Computed properties of Ba2Rh4Ge2AsP (Amm2)

Ba2Rh4Ge2AsP was built from BaRh2GeP (I4mm) by replacing 50% of the P by As in an ordered pattern.

How was it computed?
The DFT code relaxed the cell in r2SCAN, with the DFT code's soft PAW datasets, plane waves to 500 eV, Gaussian smearing of 0.1 eV. A copy was also relaxed with the hybrid HSE06 and PBEsol.

Computing times, on virtual CPUs of a shared AMD EPYC server
Method | k-points | One run
r2SCAN | 6×5×6 | 2.2 min on 1 CPU
PBEsol | 6×5×6 | 70 s on 1 CPU
r2SCAN+SOC | 6×5×6 | 1.9 min on 2 CPUs
HSE06 | 6×5×6 | 72 s on 8 CPUs
One run is the wall time to compute the 10-atom cell from scratch, at fixed geometry with those k-points, plus any analysis of its bands, orbitals and charges, which differs between methods.

The formation energy's elemental references include orthorhombic P. HSE06 tends to make a metal's bands too wide and its moments too large, so a GGA is often nearer to measurement. The density of states is a broadened average over interpolated bands, and can be 20% or more from the value at the Fermi level itself.

What does the calculation predict?
Property | r2SCAN | HSE06 | PBEsol
Formation energy (eV/atom) | −0.944 | −1.010 | −0.867
Volume per atom (Å³) | 21.26 | 21.00 | 20.49
Bulk modulus (GPa) | n/a | 81 | 82
Density of states within 0.4 eV of E_F (states/eV per atom) | 0.44 | 0.33 | 0.47
Shear modulus (GPa) | n/a | 48 | 46
Debye temperature from elasticity (K) | n/a | 304 | 297

It has no band gap in r2SCAN. It has none in HSE06 either.

What is known of its stability?
At 0 K, r2SCAN finds no imaginary vibration at the zone centre.

Where are the atoms?
The crystal is orthorhombic (Amm2). Its primitive cell in fractional coordinates:
a, b, c = 5.736, 5.738, 7.069 Å; α, β, γ = 90°, 113.94°, 90°
As 0.3611 0 0.7222
P 0.8483 0.5 0.6966
Ge 0.154 0.5 0.308
Ge 0.6543 0 0.3086
Rh 0.0077 0.7476 0.5202
Rh 0.5125 0.2524 0.5202
Rh 0.5125 0.7476 0.5202
Rh 0.0077 0.2524 0.5202
Ba 0.0016 0 0.0031
Ba 0.502 0.5 0.0041